Relaxed structures: Ga7AlSb8

In Ga7AlSb8, one Ga atom in 21 (site 5 of 7) was replaced by Cd or Sn. All runs used one cell of 48 atoms, in which the atoms and the lattice relaxed.

Ga7AlSb8 (Cm), relaxed in r2SCAN:
{"group": "Cm", "cell": {"a": 7.514, "b": 4.339, "c": 28.456, "beta": 95.03}, "sites": [["Al", "2a", 0.25, 0, 0.7499], ["Ga", "2a", 0.0001, 0, 0.0004], ["Ga", "2a", 0.125, 0, 0.3748], ["Ga", "2a", 0.1253, 0.5, 0.8757], ["Ga", "2a", 0.25, 0.5, 0.25], ["Ga", "2a", 0.3748, 0.5, 0.6245], ["Ga", "2a", 0.3751, 0, 0.1252], ["Ga", "2a", 0.4999, 0, 0.4997], ["Sb", "2a", 0.0311, 0.5, 0.5933], ["Sb", "2a", 0.0313, 0, 0.094], ["Sb", "2a", 0.1561, 0, 0.4685], ["Sb", "2a", 0.1564, 0.5, 0.9692], ["Sb", "2a", 0.2812, 0.5, 0.3436], ["Sb", "2a", 0.2814, 0, 0.8442], ["Sb", "2a", 0.4061, 0.5, 0.7183], ["Sb", "2a", 0.4063, 0, 0.2188]]}

Ga7AlSb8 (Cm), relaxed in PBEsol:
{"group": "Cm", "cell": {"a": 7.486, "b": 4.324, "c": 28.354, "beta": 95.02}, "sites": [["Al", "2a", 0.25, 0.5, 0.25], ["Ga", "2a", 0.0001, 0.5, 0.5004], ["Ga", "2a", 0.1249, 0.5, 0.8748], ["Ga", "2a", 0.1252, 0, 0.3756], ["Ga", "2a", 0.25, 0, 0.75], ["Ga", "2a", 0.3747, 0, 0.1243], ["Ga", "2a", 0.375, 0.5, 0.6252], ["Ga", "2a", 0.4998, 0.5, 0.9996], ["Sb", "2a", 0.0937, 0.5, 0.7812], ["Sb", "2a", 0.094, 0, 0.2818], ["Sb", "2a", 0.2185, 0.5, 0.1557], ["Sb", "2a", 0.2188, 0, 0.6564], ["Sb", "2a", 0.3436, 0, 0.0308], ["Sb", "2a", 0.3439, 0.5, 0.5316], ["Sb", "2a", 0.4687, 0.5, 0.906], ["Sb", "2a", 0.469, 0, 0.4068]]}

Cd substituting for Ga (site 5 of 7) in Ga7AlSb8 (Cm), 1 in 21, relaxed in r2SCAN:
48
Lattice="6.5244 -3.7675 0.0083 6.5239 3.7666 0.0166 2.2288 1.2868 28.3909" pbc="T T T"
Ga 4.357 0.004 0.018
Sb 6.529 -1.257 0.887
Sb 10.876 -1.252 0.895
Sb 8.7 2.512 0.894
Ga 6.535 -1.253 3.54
Ga 10.882 -1.249 3.548
Ga 8.708 2.516 3.549
Sb 2.182 1.259 4.42
Sb 6.529 1.258 4.42
Sb 10.88 1.26 4.436
Al 2.188 1.263 7.101
Al 6.536 1.262 7.097
Al 10.886 1.262 7.117
Sb 4.362 0.007 7.986
Sb 8.705 0.008 7.991
Sb 6.534 3.768 7.991
Ga 4.374 0.014 10.654
Ga 8.708 0.014 10.658
Ga 6.541 3.767 10.658
Sb 6.539 -1.263 11.524
Sb 10.875 -1.24 11.532
Sb 8.724 2.525 11.539
Ga 6.545 -1.248 14.188
Ga 10.892 -1.243 14.196
Ga 8.723 2.525 14.207
Sb 6.537 1.263 14.993
Sb 8.717 -2.5 15.109
Sb 10.893 1.264 15.117
Ga 8.734 -2.489 17.792
Cd 6.561 1.277 17.758
Ga 10.911 1.274 17.8
Sb 4.301 -0.028 18.674
Sb 8.804 -0.026 18.688
Sb 13.079 0.103 18.696
Ga 4.379 0.017 21.311
Ga 8.778 0.012 21.322
Ga 13.099 0.061 21.33
Sb 6.573 -1.208 22.212
Sb 4.416 2.529 22.212
Sb 8.73 2.529 22.214
Ga 6.58 -1.215 24.861
Ga 4.413 2.538 24.861
Ga 8.749 2.54 24.866
Sb 2.227 1.286 25.729
Sb 10.926 1.285 25.745
Sb 6.578 1.286 25.759
Ga 2.234 1.289 28.384
Ga 10.933 1.29 28.401

Cd substituting for Ga (site 5 of 7) in Ga7AlSb8 (Cm), 1 in 21, relaxed in PBEsol:
48
Lattice="6.498 -3.7528 0.0059 6.497 3.751 0.0118 2.204 1.2725 28.2677" pbc="T T T"
Ga 4.336 0.002 0.015
Sb 6.501 -1.253 0.878
Sb 10.83 -1.248 0.884
Sb 8.663 2.5 0.883
Ga 6.506 -1.251 3.521
Ga 10.834 -1.245 3.527
Ga 8.67 2.504 3.527
Sb 2.171 1.252 4.397
Sb 6.5 1.251 4.393
Sb 10.833 1.253 4.409
Al 2.177 1.256 7.068
Al 6.507 1.256 7.061
Al 10.84 1.256 7.08
Sb 4.344 0.006 7.953
Sb 8.668 0.007 7.956
Sb 6.506 3.751 7.956
Ga 4.353 0.012 10.609
Ga 8.669 0.012 10.612
Ga 6.511 3.749 10.612
Sb 6.509 -1.26 11.476
Sb 10.828 -1.238 11.482
Sb 8.686 2.513 11.487
Ga 6.513 -1.246 14.129
Ga 10.842 -1.241 14.134
Ga 8.682 2.511 14.142
Sb 6.507 1.255 14.936
Sb 8.676 -2.494 15.043
Sb 10.843 1.256 15.049
Ga 8.688 -2.486 17.713
Cd 6.523 1.265 17.68
Ga 10.856 1.262 17.719
Sb 4.283 -0.029 18.587
Sb 8.752 -0.027 18.597
Sb 13.017 0.088 18.603
Ga 4.344 0.006 21.215
Ga 8.726 0.003 21.223
Ga 13.03 0.051 21.229
Sb 6.531 -1.211 22.109
Sb 4.383 2.509 22.109
Sb 8.678 2.509 22.111
Ga 6.536 -1.22 24.749
Ga 4.377 2.518 24.749
Ga 8.695 2.518 24.752
Sb 2.201 1.271 25.614
Sb 6.534 1.271 25.644
Sb 10.864 1.27 25.625
Ga 2.207 1.274 28.258
Ga 10.87 1.274 28.27

Sn substituting for Ga (site 5 of 7) in Ga7AlSb8 (Cm), 1 in 21, relaxed in r2SCAN:
48
Lattice="6.5625 -3.7857 -0.0019 6.5653 3.7905 -0.0038 2.176 1.2563 28.3644" pbc="T T T"
Ga 4.374 0.001 0.017
Ga 8.751 0.002 0.004
Ga 6.564 3.79 0.004
Sb 6.565 -1.262 0.873
Sb 10.939 -1.257 0.871
Sb 8.75 2.527 0.871
Ga 6.563 -1.263 3.528
Ga 10.937 -1.258 3.526
Ga 8.75 2.527 3.526
Sb 2.189 1.262 4.406
Sb 6.562 1.264 4.399
Sb 10.939 1.268 4.403
Al 2.187 1.262 7.082
Al 6.562 1.264 7.073
Al 10.938 1.266 7.078
Sb 4.377 0.002 7.963
Sb 8.748 0.004 7.961
Sb 6.564 3.787 7.961
Ga 4.377 0.002 10.624
Ga 8.745 0.003 10.622
Ga 6.562 3.784 10.622
Sb 6.562 -1.268 11.49
Sb 10.932 -1.257 11.488
Sb 8.755 2.53 11.486
Ga 6.559 -1.294 14.144
Ga 10.907 -1.246 14.142
Ga 8.776 2.542 14.139
Sb 6.562 1.264 14.898
Sb 2.184 1.261 15.037
Sb 10.935 1.264 15.033
Ga 2.179 1.258 17.688
Sn 6.556 1.26 17.734
Ga 10.931 1.261 17.684
Sb 4.236 -0.079 18.685
Sb 8.876 -0.076 18.683
Sb 13.121 0.151 18.681
Ga 4.353 -0.012 21.36
Ga 8.75 -0.009 21.358
Ga 13.116 0.009 21.357
Sb 6.552 -1.259 22.191
Sb 4.373 2.516 22.191
Sb 8.734 2.518 22.19
Ga 6.55 -1.263 24.861
Ga 4.368 2.516 24.861
Ga 8.734 2.518 24.86
Sb 2.176 1.256 25.71
Sb 6.551 1.258 25.722
Sb 10.928 1.259 25.706

Sn substituting for Ga (site 5 of 7) in Ga7AlSb8 (Cm), 1 in 21, relaxed in PBEsol:
48
Lattice="6.5379 -3.7701 -0.0029 6.5419 3.777 -0.0058 2.1616 1.248 28.2604" pbc="T T T"
Ga 4.357 0.001 0.016
Ga 8.718 0.003 0.003
Ga 6.54 3.776 0.003
Sb 6.54 -1.256 0.867
Sb 10.899 -1.251 0.864
Sb 8.718 2.519 0.864
Ga 6.538 -1.259 3.513
Ga 10.895 -1.251 3.51
Ga 8.717 2.518 3.509
Sb 2.181 1.257 4.386
Sb 6.537 1.259 4.376
Sb 10.899 1.265 4.38
Al 6.536 1.259 7.042
Al 10.896 1.262 7.047
Al 2.177 1.256 7.053
Sb 4.36 0.002 7.933
Sb 8.714 0.004 7.93
Sb 6.539 3.772 7.93
Ga 4.358 0.001 10.584
Ga 8.711 0.003 10.581
Ga 6.536 3.77 10.581
Sb 6.535 -1.262 11.446
Sb 10.891 -1.252 11.443
Sb 8.721 2.52 11.439
Ga 6.531 -1.291 14.089
Ga 10.863 -1.241 14.086
Ga 8.743 2.533 14.083
Sb 6.536 1.259 14.836
Sb 2.174 1.254 14.979
Sb 10.893 1.26 14.973
Ga 8.705 -2.518 17.617
Ga 10.887 1.255 17.615
Sn 6.528 1.254 17.662
Sb 4.218 -0.079 18.621
Sb 8.837 -0.074 18.618
Sb 13.07 0.148 18.615
Ga 4.334 -0.013 21.286
Ga 8.71 -0.01 21.283
Ga 13.062 0.005 21.28
Sb 6.522 -1.257 22.113
Sb 4.351 2.505 22.113
Sb 8.698 2.507 22.11
Ga 6.519 -1.261 24.773
Ga 4.346 2.504 24.773
Ga 8.696 2.506 24.77
Sb 2.162 1.248 25.617
Sb 6.521 1.25 25.627
Sb 10.882 1.253 25.611
